Crystal record: CdHg2Zn2S5 (R3m)

CdHg2Zn2S5 was built from MgHg2Zn2S5 (R3m; itself made from ZnS by substitution) by replacing Mg by Cd.

Our DFT code relaxed the cell in r2SCAN, with our DFT code's soft PAW datasets, plane waves to 500 eV, Gaussian smearing of 0.02 eV. That geometry also served for the hybrid HSE06 (our DFT code).

Computing times, on virtual CPUs of a shared AMD EPYC server
Method | k-points | One run
r2SCAN (our DFT code) | 7×7×7 | 2.4 min on 1 CPU
MGGAC (VASP) | 7×7×7 | not given
mBJ (VASP) | 7×7×7 | not given
HSE06 (our DFT code) | 4×4×4 | 66 s on 2 CPUs
DSH (our DFT code) | 4×4×4 | 2 min on 2 CPUs
One run is the wall time to compute the 10-atom cell from scratch, at fixed geometry with those k-points, plus any analysis of its bands, orbitals and charges, which differs between methods. One run of DSH (our DFT code) leaves out the run for its permittivity.

Spin-orbit coupling is left out of the properties listed below, though the crystal holds Hg. The formation energy's elemental references include the S8 molecule. For the thermal conductivity, force constants were fitted to randomly displaced supercells, with k-meshes of their own, for the phonons' Boltzmann equation with three-phonon, four-phonon and isotope scattering. The crystal is perfect, ordered and at its 0 K volume, and conduction and scattering by electrons are left out. With r2SCAN or PBEsol, half of about 90 measured crystals came within a fifth and nine in ten within a factor of 2, not counting the softest and most anharmonic, for which no value is given. Heat that tunnels between modes is added, by Wigner's formula. A random alloy can conduct several times less than an ordered one, and tens of times less if its masses differ widely. A learned potential lacks long-range dipole forces, and is typically 10 to 25% from DFT.

{"space_group": "R3m (No. 160, hexagonal axes)", "abc_angstrom": [4.008, 4.008, 49.977], "angles": [90, 90, 120], "sites": [["Cd", "3a", 0, 0, 0.8651], ["S", "3a", 0, 0, 0.3206], ["S", "3a", 0, 0, 0.9154], ["S", "3a", 0, 0, 0.5122], ["S", "3a", 0, 0, 0.7853], ["S", "3a", 0, 0, 0.0471], ["Zn", "3a", 0, 0, 0.4657], ["Zn", "3a", 0, 0, 0.0008], ["Hg", "3a", 0, 0, 0.27], ["Hg", "3a", 0, 0, 0.7346]]}

Property | r2SCAN | HSE06
Band gap (eV) | 0.88 | 1.49
Formation energy (eV/atom) | −0.619 | n/a
Volume per atom (Å³) | 23.18 | n/a
Mean lattice thermal conductivity at 300 K (W/(m K)) | 1.47 | n/a

In r2SCAN the gap is direct; the valence edge is mainly S p; the conduction edge is mainly Hg s and S s. In VASP, PBEsol gives a mean lattice thermal conductivity at 300 K of 1.69 W/(m K) (while in our DFT code it gives 1.85 W/(m K)). Local-orbital vdW-DF in the program SIESTA disagrees on the volume per atom, giving 25.53 Å³. PBEsol in our DFT code disagrees on the band gap, giving 0.44 eV.

At 0 K, r2SCAN finds no imaginary vibration at the zone centre.